Relaxed structures: Al3PAs2

One point defect at a time was put into Al3PAs2: P-on-Al antisite (site 3 of 6); As vacancy (site 2 of 4); As vacancy (site 3 of 4). The perfect cell has 48 atoms. Its lattice was held, and the atoms relaxed.

Al3PAs2 (Pm), relaxed in HSE06:
{"group": "Pm", "cell": {"a": 6.875, "b": 3.969, "c": 9.717, "beta": 90.05}, "sites": [["Al", "1a", 0.0076, 0, 0.9938], ["Al", "1a", 0.3323, 0, 0.3419], ["Al", "1a", 0.6601, 0, 0.6644], ["Al", "1b", 0.1732, 0.5, 0.6689], ["Al", "1b", 0.4925, 0.5, 0.9998], ["Al", "1b", 0.8342, 0.5, 0.3311], ["As", "1a", 0.0031, 0, 0.2466], ["As", "1a", 0.6658, 0, 0.9166], ["As", "1b", 0.4968, 0.5, 0.2528], ["As", "1b", 0.8352, 0.5, 0.5832], ["P", "1a", 0.3314, 0, 0.587], ["P", "1b", 0.1678, 0.5, 0.914]]}

A neutral P-on-Al antisite (site 3 of 6) in Al3PAs2 (Pm), 48-atom cell, relaxed in HSE06:
48
Lattice="6.8749 -7.9379 -0.003 6.8749 7.9379 -0.003 -6.8791 0 9.72" pbc="T T T"
Al 6.833 -3.958 0.042
Al 6.833 3.958 0.042
Al 3.489 -1.99 0.086
Al 6.79 0 0.094
Al 13.688 0 0.06
Al 3.489 1.99 0.086
P 5.727 -5.928 0.78
As 9.167 -3.952 0.829
As 2.285 0 0.834
As 9.15 0 0.756
As 9.167 3.952 0.829
P 5.727 5.928 0.78
P 5.729 -1.994 0.867
P 5.729 1.994 0.867
Al 5.681 -5.961 3.149
Al 5.681 5.961 3.149
Al 5.699 -1.992 3.248
Al 9.239 0 3.199
Al 5.699 1.992 3.248
Al 2.339 -3.977 3.282
Al 2.336 0 3.277
Al 2.339 3.977 3.282
P -2.258 0 3.792
P 4.605 -3.986 4.012
As 1.118 -1.985 4.03
P 4.602 0 4.015
As 1.118 1.985 4.03
P 4.605 3.986 4.012
As 8.031 -1.964 4.059
As 8.031 1.964 4.059
Al 4.602 -3.978 6.388
P -2.318 0 6.439
Al 4.576 0 6.391
Al 4.602 3.978 6.388
Al 1.162 -5.983 6.505
Al 1.096 -1.987 6.469
Al 1.096 1.987 6.469
Al 1.162 5.983 6.505
As 3.423 -1.993 7.239
As 3.423 1.993 7.239
As -0.005 -3.984 7.309
As 6.843 0 7.326
As -0.005 3.984 7.309
As -3.397 -1.985 7.362
As -0.081 0 7.363
As -3.397 1.985 7.362
Al 3.48 -1.987 9.701
Al 3.48 1.987 9.701

A neutral P-on-Al antisite (site 3 of 6) in Al3PAs2 (Pm), 48-atom cell, relaxed in PBEsol:
48
Lattice="6.8617 -7.9317 0.0022 6.8617 7.9317 0.0022 -6.8586 0 9.7016" pbc="T T T"
Al 3.489 -1.98 0.043
Al 3.489 1.98 0.043
Al 6.815 -3.964 0.058
Al 6.791 0 0.093
Al 13.663 0 0.074
Al 6.815 3.964 0.058
P 5.71 -5.938 0.818
As 9.154 -3.963 0.82
As 2.286 0 0.82
As 9.148 0 0.789
As 9.154 3.963 0.82
P 5.71 5.938 0.818
P 5.718 -1.99 0.853
P 5.718 1.99 0.853
Al 5.671 -5.948 3.19
Al 5.679 -1.986 3.229
Al 9.196 0 3.235
Al 5.679 1.986 3.229
Al 5.671 5.948 3.19
Al 2.332 -3.969 3.267
Al 2.333 0 3.265
Al 2.332 3.969 3.267
P -2.272 0 3.908
P 4.593 -3.971 4.006
As 1.122 -1.982 4.037
P 4.593 0 4.006
As 1.122 1.982 4.037
P 4.593 3.971 4.006
As 8 -1.974 4.054
As 8 1.974 4.054
Al 4.601 -3.961 6.379
P -2.282 0 6.37
Al 4.577 0 6.382
Al 4.601 3.961 6.379
Al 1.151 -5.971 6.493
Al 1.12 -1.99 6.477
Al 1.12 1.99 6.477
Al 1.151 5.971 6.493
As 3.439 -1.987 7.24
As 3.439 1.987 7.24
As -0.005 -3.979 7.309
As -3.395 -2.001 7.294
As -0.024 0 7.348
As 6.835 0 7.324
As -3.395 2.001 7.294
As -0.005 3.979 7.309
Al 3.482 -1.987 9.698
Al 3.482 1.987 9.698

A neutral P-on-Al antisite (site 3 of 6) in Al3PAs2 (Pm), 48-atom cell, relaxed in r2SCAN:
48
Lattice="6.8706 -7.9376 0.0002 6.8706 7.9376 0.0002 -6.8704 0 9.7146" pbc="T T T"
Al 6.828 -3.962 0.049
Al 6.828 3.962 0.049
Al 3.486 -1.987 0.058
Al 6.8 0 0.088
Al 13.685 0 0.063
Al 3.486 1.987 0.058
P 5.722 -5.937 0.802
As 9.164 -3.958 0.827
As 2.288 0 0.825
As 9.154 0 0.781
As 9.164 3.958 0.827
P 5.722 5.937 0.802
P 5.723 -1.991 0.856
P 5.723 1.991 0.856
Al 5.682 -5.954 3.177
Al 5.691 -1.989 3.238
Al 9.214 0 3.225
Al 5.691 1.989 3.238
Al 5.682 5.954 3.177
Al 2.334 -3.975 3.274
Al 2.333 0 3.27
Al 2.334 3.975 3.274
P -2.268 0 3.851
P 4.598 -3.978 4.014
As 1.124 -1.985 4.038
P 4.596 0 4.016
As 1.124 1.985 4.038
P 4.598 3.978 4.014
As 8.015 -1.972 4.059
As 8.015 1.972 4.059
Al 4.6 -3.969 6.392
P -2.294 0 6.4
Al 4.58 0 6.395
Al 4.6 3.969 6.392
Al 1.15 -5.973 6.501
Al 1.118 -1.991 6.478
Al 1.118 1.991 6.478
Al 1.15 5.973 6.501
As 3.439 -1.989 7.247
As 3.439 1.989 7.247
As -0.008 -3.978 7.311
As -3.413 -2.012 7.329
As 6.845 0 7.325
As -3.413 2.012 7.329
As -0.008 3.978 7.311
As -0.025 0 7.356
Al 3.482 -1.987 9.707
Al 3.482 1.987 9.707

A neutral As vacancy (site 3 of 4) in Al3PAs2 (Pm), 48-atom cell, spin-polarized, relaxed in HSE06:
47
Lattice="6.8749 -7.9379 -0.003 6.8749 7.9379 -0.003 -6.8791 0 9.72" pbc="T T T"
Al 13.703 -0.027 0.01
Al 3.475 2.019 0.045
Al 10.35 1.95 0.042
Al 6.828 3.996 0.013
Al 6.821 -3.961 0.08
Al 6.821 -0.008 0.08
P 5.73 -5.974 0.818
As 2.289 0.011 0.802
P 5.73 2.005 0.818
As 9.163 3.958 0.799
P 5.719 5.953 0.831
As 9.155 -3.915 0.882
P 5.713 -1.984 0.883
As 9.155 -0.054 0.882
Al 5.708 -5.944 3.209
Al 5.708 1.976 3.209
Al 5.731 5.953 3.232
Al 2.312 -4.05 3.254
Al 5.635 -1.984 3.306
Al 2.312 0.081 3.254
Al 9.25 -0.361 3.352
Al 2.375 4.33 3.355
P 4.562 -4 4.008
As 1.171 -1.984 4.044
P -2.231 -0.008 4.035
P 4.562 0.031 4.008
As 8.043 1.797 4.029
As 1.168 2.172 4.032
P 4.644 3.977 4.032
Al 1.097 5.953 6.227
Al 4.569 -3.985 6.384
Al -2.282 -0.001 6.414
Al 4.569 0.016 6.384
Al 4.593 3.97 6.411
Al 1.134 -5.961 6.479
Al 1.135 -1.984 6.496
Al 1.134 1.992 6.479
As 3.457 -1.984 7.245
As 6.859 -0.034 7.239
As -0.016 4.003 7.241
As 3.39 5.953 7.195
As -0.017 -3.971 7.335
As -0.017 0.002 7.335
As -3.433 1.988 7.295
As 3.442 1.981 7.292
Al -3.41 -1.984 9.711
Al 3.479 -1.984 9.7

A neutral As vacancy (site 3 of 4) in Al3PAs2 (Pm), 48-atom cell, spin-polarized, relaxed in PBEsol:
47
Lattice="6.8617 -7.9317 0.0022 6.8617 7.9317 0.0022 -6.8586 0 9.7016" pbc="T T T"
Al 10.325 -1.983 0.018
Al 6.806 -3.969 0.093
Al 6.806 0.003 0.093
Al 10.325 1.934 0.061
Al 3.463 2.032 0.059
P 5.721 -5.992 0.809
P 5.697 -1.983 0.842
As 2.286 0.01 0.796
P 5.721 2.026 0.809
As 9.148 3.956 0.798
P 5.707 5.949 0.829
As 9.12 -3.907 0.95
As 9.12 -0.059 0.95
Al 5.656 -5.973 3.199
Al 2.33 -3.993 3.244
Al 5.69 -1.983 3.222
Al 2.33 0.027 3.244
Al 5.656 2.007 3.199
Al 5.682 5.949 3.226
Al 9.109 -0.23 3.447
Al 2.247 4.196 3.445
P 4.59 -3.973 3.993
P -2.294 -0.024 4.038
P 4.59 0.007 3.993
As 1.121 2.058 4.049
P 4.567 3.989 4.041
As 1.139 -1.983 4.05
As 7.983 1.908 4.051
Al 1.254 5.949 6.022
Al 4.605 -3.969 6.377
Al -2.258 0.002 6.423
Al 4.605 0.003 6.377
Al 4.603 3.964 6.425
Al 1.143 -5.956 6.496
Al 1.152 -1.983 6.504
Al 1.143 1.99 6.496
As 6.912 -0.095 7.181
As 0.05 4.061 7.179
As 3.425 5.949 7.208
As 0.004 -3.971 7.341
As 3.47 -1.983 7.256
As 0.004 0.005 7.341
As -3.401 2.003 7.287
As 3.46 1.963 7.289
Al -3.399 -1.983 9.685
Al 6.827 -0.045 9.681
Al -0.034 4.011 9.679

A neutral As vacancy (site 3 of 4) in Al3PAs2 (Pm), 48-atom cell, spin-polarized, relaxed in r2SCAN:
47
Lattice="6.8706 -7.9376 0.0002 6.8706 7.9376 0.0002 -6.8704 0 9.7146" pbc="T T T"
Al 13.697 -0.027 0.011
Al 3.471 2.018 0.046
Al 10.341 1.951 0.046
Al 6.826 3.996 0.011
Al 6.817 -3.962 0.081
Al 6.817 -0.007 0.081
P 5.726 -5.975 0.819
As 2.287 0.01 0.802
P 5.726 2.006 0.819
As 9.157 3.959 0.803
P 5.716 5.953 0.831
As 9.148 -3.916 0.886
P 5.709 -1.984 0.88
As 9.148 -0.053 0.886
Al 5.702 -5.945 3.212
Al 5.702 1.977 3.212
Al 5.728 5.953 3.233
Al 2.312 -4.043 3.253
Al 5.638 -1.984 3.301
Al 2.312 0.074 3.253
Al 9.238 -0.335 3.357
Al 2.368 4.304 3.357
P 4.56 -3.998 4.01
As 1.169 -1.984 4.045
P -2.231 -0.009 4.037
P 4.56 0.029 4.01
As 8.034 1.812 4.035
As 1.164 2.157 4.035
P 4.64 3.977 4.037
Al 1.114 5.953 6.213
Al 4.572 -3.983 6.388
Al -2.275 -0.001 6.418
Al 4.572 0.014 6.388
Al 4.596 3.97 6.418
Al 1.137 -5.961 6.48
Al 1.139 -1.984 6.496
Al 1.137 1.992 6.48
As 3.458 -1.984 7.248
As 6.863 -0.038 7.236
As -0.008 4.007 7.236
As 3.396 5.953 7.201
As -0.011 -3.971 7.334
As -0.011 0.002 7.334
As -3.426 1.988 7.292
As 3.445 1.98 7.292
Al -3.405 -1.984 9.707
Al 3.479 -1.984 9.701
